Relaxed structures: Al4P2AsSb

The amount of Si in Al4P2AsSb was varied, by putting it in place of one P atom (site 2 of 2) in cells of 48, 32 and 16 atoms. In each cell the atoms and the lattice relaxed.

Si substituting for P (site 2 of 2) in Al4P2AsSb (Pm), 8.33% Si, relaxed in PBE:
48
Lattice="-7.0534 8.0533 0.0132 -2.3634 -8.0531 6.6876 4.6905 8.0538 6.6756" pbc="T T T"
Al -6.95 8.05 0.132
P 0.007 -0.013 2.515
P -3.525 2.009 2.524
P -7.053 4.026 2.519
P -0.012 4.008 2.496
P -3.547 6.022 2.535
Al -4.725 4.02 3.199
Al -4.713 8.052 3.202
Al -1.164 -2.024 3.278
Al -1.157 2.01 3.27
Al -1.171 6.036 3.276
As -1.193 -2.021 5.801
Sb -4.693 0.003 5.814
As -8.246 2.009 5.841
As -1.194 2.021 5.8
Sb -4.694 4.024 5.837
Sb 2.355 4.039 5.816
As -1.21 6.021 5.842
Sb -4.703 8.058 5.837
Sb 2.378 8.056 5.816
As -1.206 10.081 5.842
Al -2.262 -4.023 6.787
Al -2.248 0.001 6.786
Al 1.033 2.024 6.833
Al -2.263 4.017 6.815
Al -6.018 6.039 6.849
Al 1.032 6.054 6.827
Al -2.264 8.052 6.785
Al 1.036 10.06 6.827
Al -2.267 12.082 6.799
Al -6.008 -2.003 6.853
Al -6.01 2.009 6.856
Si -2.367 -0.001 9.201
P -5.911 2.03 9.226
P 1.19 2.025 9.205
P -2.359 4.044 9.212
P -5.862 6.031 9.22
P 1.165 6.043 9.201
P -2.371 8.065 9.185
Al -0.046 -4.019 9.864
Al -0.015 0 9.854
Al -0.024 4.026 9.872
Al -0.04 8.055 9.866
Al -3.532 2.015 9.968
Al -3.518 6.043 9.961
Al -3.528 10.077 9.966
Sb -0.009 4.028 12.51
As -3.553 6.041 12.517

Si substituting for P (site 2 of 2) in Al4P2AsSb (Pm), 12.5% Si, spin-polarized, relaxed in PBE:
32
Lattice="-4.6548 0 -6.6156 7.0684 8.0879 -0.0609 7.0684 -8.0879 -0.0609" pbc="T T T"
Al 2.506 -4.058 -6.561
Al 5.818 -2.023 -6.553
Al 2.513 0 -6.58
Al 5.818 2.023 -6.553
Al 2.506 4.058 -6.561
Al -1.23 -2.032 -6.513
Al -4.479 0 -6.54
Al -1.23 2.032 -6.513
P 2.388 -4.044 -4.171
P 5.896 -2.042 -4.182
P 2.398 0 -4.182
Si 9.418 0 -4.202
P 5.896 2.042 -4.182
P 2.388 4.044 -4.171
P -1.105 -2.036 -4.139
P -1.105 2.036 -4.139
Al 4.721 -4.059 -3.523
Al -2.283 0 -3.525
Al 4.736 0 -3.522
Al 4.721 4.059 -3.523
Al 1.252 -2.031 -3.425
Al 8.262 -2.046 -3.447
Al 1.252 2.031 -3.425
Al 8.262 2.046 -3.447
Sb 11.8 0 -0.954
Sb 4.732 -4.06 -0.891
As 1.186 -2.038 -0.894
As 8.224 -2.041 -0.897
Sb 4.727 0 -0.888
As 1.186 2.038 -0.894
As 8.224 2.041 -0.897
Sb 4.732 4.06 -0.891

Si substituting for P (site 2 of 2) in Al4P2AsSb (Pm), 25% Si, relaxed in PBE:
16
Lattice="0 -8.0575 0 -7.1211 -4.0288 0.1279 2.4945 -4.0288 -6.7171" pbc="T T T"
Al -4.526 -12.086 -6.475
Al -1.205 -10.086 -6.496
Al -4.443 -8.058 -6.465
Al -1.205 -6.029 -6.496
P -4.677 -12.086 -4.078
P -1.106 -10.073 -4.126
P -1.106 -6.042 -4.126
Si -4.718 -8.058 -4.038
Al -2.328 -12.086 -3.455
Al -2.305 -8.058 -3.528
Al 1.264 -10.058 -3.431
Al 1.264 -6.057 -3.431
As -5.941 -10.068 -0.759
Sb -2.316 -8.058 -0.831
As -5.941 -6.047 -0.759
Sb -2.353 -4.029 -0.808
